Sr4MnTaO8 (Cmmm)

The starting structure is that of Sr4FeTaO8 (Cmmm), with Fe replaced by Mn.

Method
VASP relaxed the atoms and the lattice in PBE+U, with PBE PAW potentials (O, Mn_pv, Sr_sv, Ta_pv), a 520 eV cutoff, Gaussian smearing of 0.05 eV, U = 3.9 eV on Mn d and 4×3×3 k-points along the computed cell's own vectors. r2SCAN was run once at that geometry, with no U, from the same starting spins. The spins are collinear and spin–orbit coupling is left out, so no moment has an orbital part. An atom's moment is the part within a sphere round it, so the atoms' moments needn't add up to the cell's. In a test, such moments on V to Ni lay typically 0.2 to 0.4 μB from measured ordered moments. In a test, a search of spin orders like the one below ended with antiparallel spins for three in four known antiferromagnets, and with parallel ones for seven in eight ferromagnets.

Computing times, on virtual CPUs of a shared Intel Xeon server
Method | k-points | Work | Runs | Total CPU time
PBE+U (VASP) | 4×3×3 | 1 cell of 28 atoms, relaxed | 7 | 5.1 h
r2SCAN (VASP) | 4×3×3 | 1 cell of 28 atoms, fixed geometry | 1 | 86 min
A total includes any relaxation, mostly from another method's geometry, and further runs for band edges, spin states, other properties or references, whose cells and meshes can differ.

The PBE+U formation energy is against the pure elements, each relaxed by the same method but with no U on Mn. It includes the fitted corrections of Wang et al. (2021) that the Materials Project uses: −0.687 eV for each O and −1.668 eV for each Mn. In a test on known compounds, such values lay typically 0.05 eV per atom from measured enthalpies, and over 0.18 in one case of ten. It doesn't show whether the crystal is stable against other compounds.

Structure
The crystal is orthorhombic (Cmmm). Its 28-atom cell in extended XYZ format, in Å:
28
Lattice="-2.8613 6.2594 0 -5.7227 0 -5.7125 -5.7227 0 5.7125" pbc="T T T"
O -1.464 0 -1.461
O -9.981 0 1.461
O -4.258 0 -1.461
O -7.187 0 1.461
O -11.445 1.973 0
O -8.584 2.034 2.856
O -5.723 4.226 -2.856
O -8.584 4.286 0
O -7.187 0 -1.461
O -4.258 0 1.461
O -9.981 0 -1.461
O -1.464 0 1.461
O -5.723 1.973 0
O -8.584 2.034 -2.856
O -5.723 4.226 2.856
O -2.861 4.286 0
Mn 0 0 0
Mn -5.723 0 0
Sr -11.445 4.427 0
Sr -8.584 4.472 2.856
Sr -5.723 1.787 -2.856
Sr -8.584 1.833 0
Sr -5.723 4.427 0
Sr -8.584 4.472 -2.856
Sr -5.723 1.787 2.856
Sr -2.861 1.833 0
Ta -2.861 0 -2.856
Ta -2.861 0 2.856

Spin moments in μB, in the same order of atoms:
PBE+U: 0.01 0.01 −0.01 −0.01 −0.04 0.00 0.00 0.04 −0.01 −0.01 0.01 0.01 0.04 0.00 0.00 −0.04 3.85 −3.85 0.00 0.00 0.00 0.00 0.00 0.00 0.00 0.00 0.00 0.00
r2SCAN: 0.03 0.03 −0.03 −0.03 −0.02 0.00 0.00 0.02 −0.03 −0.03 0.03 0.03 0.02 0.00 0.00 −0.02 3.72 −3.72 0.00 0.00 0.00 0.00 0.00 0.00 0.00 0.00 0.00 0.00

Results
Property | Method and value
Net spin moment of the 28-atom cell | PBE+U gives 0.00 μB, r2SCAN gives 0.00 μB
Formation energy | PBE+U gives −3.126 eV/atom
Volume | PBE+U gives 14.62 Å³ per atom

In PBE+U the state given has antiparallel spins that cancel, and a gap at the computed k-points. Its spins started with sizes of 5 μB on Mn. The cell was doubled to hold this order. The crystal was first relaxed from a start with parallel spins, and two other patterns of signs were then tried at that geometry. The lower lay 3 meV per atom of Mn below the first state, so it was relaxed in its turn and is the one given. The first had parallel spins, with a net moment of 8.00 μB for this cell. So small a difference leaves the true order open. The relaxation kept the symmetry of the atoms and their starting spins. Any distortions of under 0.02 Å were then averaged out.